Relaxed structures: HgZn5Se6

In HgZn5Se6, every Se atom was replaced by S or Te. Each began in the structure of HgZn5Se6, and the atoms and the lattice relaxed within its symmetry.

HgZn5Se6 (Pm), relaxed in LDA (SIESTA):
{"group": "Pm", "cell": {"a": 7.003, "b": 4.031, "c": 9.913, "beta": 90.13}, "sites": [["Hg", "1a", 0.3315, 0, 0.3386], ["Se", "1a", 0.3317, 0, 0.6024], ["Se", "1a", 0.6702, 0, 0.9112], ["Se", "1a", 0.9827, 0, 0.2457], ["Se", "1b", 0.165, 0.5, 0.9219], ["Se", "1b", 0.518, 0.5, 0.2352], ["Se", "1b", 0.8341, 0.5, 0.5813], ["Zn", "1a", 0.6712, 0, 0.6654], ["Zn", "1a", 0.9977, 0, 0.9998], ["Zn", "1b", 0.1604, 0.5, 0.675], ["Zn", "1b", 0.5035, 0.5, 0.9896], ["Zn", "1b", 0.8341, 0.5, 0.3339]]}

HgZn5S6 (Pm), relaxed in r2SCAN (VASP):
{"group": "Pm", "cell": {"a": 6.714, "b": 3.858, "c": 9.509, "beta": 90.19}, "sites": [["Hg", "1a", 0.3314, 0, 0.339], ["S", "1a", 0.3316, 0, 0.6042], ["S", "1a", 0.6701, 0, 0.9105], ["S", "1a", 0.9807, 0, 0.2453], ["S", "1b", 0.1645, 0.5, 0.9221], ["S", "1b", 0.5216, 0.5, 0.2331], ["S", "1b", 0.8341, 0.5, 0.581], ["Zn", "1a", 0.671, 0, 0.6656], ["Zn", "1a", 0.9968, 0, 0.0005], ["Zn", "1b", 0.1606, 0.5, 0.6757], ["Zn", "1b", 0.5033, 0.5, 0.9893], ["Zn", "1b", 0.8343, 0.5, 0.3338]]}

HgZn5S6 (Pm), relaxed in LDA (SIESTA):
{"group": "Pm", "cell": {"a": 6.646, "b": 3.826, "c": 9.414, "beta": 90.17}, "sites": [["Hg", "1a", 0.3309, 0, 0.3391], ["S", "1a", 0.3316, 0, 0.6039], ["S", "1a", 0.6703, 0, 0.911], ["S", "1a", 0.9809, 0, 0.2451], ["S", "1b", 0.1651, 0.5, 0.922], ["S", "1b", 0.5196, 0.5, 0.2342], ["S", "1b", 0.8341, 0.5, 0.5811], ["Zn", "1a", 0.6712, 0, 0.6655], ["Zn", "1a", 0.9978, 0, 0.9997], ["Zn", "1b", 0.1606, 0.5, 0.6753], ["Zn", "1b", 0.5038, 0.5, 0.9897], ["Zn", "1b", 0.8341, 0.5, 0.3336]]}

HgZn5Te6 (Pm), relaxed in PBEsol (VASP):
{"group": "Pm", "cell": {"a": 7.517, "b": 4.349, "c": 10.634, "beta": 90.03}, "sites": [["Hg", "1a", 0.3315, 0, 0.6636], ["Te", "1a", 0.3321, 0, 0.4017], ["Te", "1a", 0.6691, 0, 0.0876], ["Te", "1a", 0.9849, 0, 0.7534], ["Te", "1b", 0.1651, 0.5, 0.0789], ["Te", "1b", 0.5152, 0.5, 0.7614], ["Te", "1b", 0.834, 0.5, 0.4179], ["Zn", "1a", 0.6703, 0, 0.3347], ["Zn", "1a", 0.998, 0, 0.0001], ["Zn", "1b", 0.1626, 0.5, 0.3269], ["Zn", "1b", 0.5029, 0.5, 0.0078], ["Zn", "1b", 0.8343, 0.5, 0.6659]]}

HgZn5Te6 (Pm), relaxed in LDA (SIESTA):
{"group": "Pm", "cell": {"a": 7.52, "b": 4.349, "c": 10.637, "beta": 90.03}, "sites": [["Hg", "1a", 0.3319, 0, 0.663], ["Te", "1a", 0.332, 0, 0.4015], ["Te", "1a", 0.6694, 0, 0.0878], ["Te", "1a", 0.986, 0, 0.7532], ["Te", "1b", 0.1652, 0.5, 0.0784], ["Te", "1b", 0.514, 0.5, 0.7615], ["Te", "1b", 0.834, 0.5, 0.4183], ["Zn", "1a", 0.6707, 0, 0.3348], ["Zn", "1a", 0.9978, 0, 0.0002], ["Zn", "1b", 0.1619, 0.5, 0.3261], ["Zn", "1b", 0.5034, 0.5, 0.0087], ["Zn", "1b", 0.8337, 0.5, 0.6665]]}

HgZn5S6 (Pm), held on the lattice of HgZn5Se6, relaxed in r2SCAN (VASP):
{"group": "Pm", "cell": {"a": 7.047, "b": 4.058, "c": 9.975, "beta": 90.12}, "sites": [["Hg", "1a", 0.3305, 0, 0.3368], ["S", "1a", 0.3315, 0, 0.602], ["S", "1a", 0.6701, 0, 0.912], ["S", "1a", 0.981, 0, 0.245], ["S", "1b", 0.166, 0.5, 0.9209], ["S", "1b", 0.5197, 0.5, 0.2355], ["S", "1b", 0.8336, 0.5, 0.5817], ["Zn", "1a", 0.67, 0, 0.6676], ["Zn", "1a", 0.9983, 0, 0.9994], ["Zn", "1b", 0.1623, 0.5, 0.6752], ["Zn", "1b", 0.5054, 0.5, 0.9927], ["Zn", "1b", 0.8317, 0.5, 0.3311]]}

HgZn5S6 (Pm), held on the lattice of HgZn5Se6, relaxed in PBEsol (VASP):
{"group": "Pm", "cell": {"a": 7.01, "b": 4.039, "c": 9.921, "beta": 90.11}, "sites": [["Hg", "1a", 0.3309, 0, 0.336], ["S", "1a", 0.332, 0, 0.601], ["S", "1a", 0.6693, 0, 0.912], ["S", "1a", 0.9816, 0, 0.2454], ["S", "1b", 0.1655, 0.5, 0.9209], ["S", "1b", 0.5192, 0.5, 0.2362], ["S", "1b", 0.8341, 0.5, 0.5819], ["Zn", "1a", 0.6703, 0, 0.667], ["Zn", "1a", 0.9969, 0, 0.9996], ["Zn", "1b", 0.1631, 0.5, 0.6751], ["Zn", "1b", 0.5047, 0.5, 0.9928], ["Zn", "1b", 0.8324, 0.5, 0.3321]]}

HgZn5S6 (Pm), held on the lattice of HgZn5Se6, relaxed in LDA (SIESTA):
{"group": "Pm", "cell": {"a": 7.004, "b": 4.031, "c": 9.913, "beta": 90.13}, "sites": [["Hg", "1a", 0.3313, 0, 0.336], ["S", "1a", 0.332, 0, 0.6001], ["S", "1a", 0.6692, 0, 0.9124], ["S", "1a", 0.9827, 0, 0.2455], ["S", "1b", 0.1656, 0.5, 0.9207], ["S", "1b", 0.518, 0.5, 0.237], ["S", "1b", 0.8341, 0.5, 0.582], ["Zn", "1a", 0.6699, 0, 0.6673], ["Zn", "1a", 0.9973, 0, 0.9994], ["Zn", "1b", 0.1631, 0.5, 0.6747], ["Zn", "1b", 0.5042, 0.5, 0.9929], ["Zn", "1b", 0.8327, 0.5, 0.3321]]}
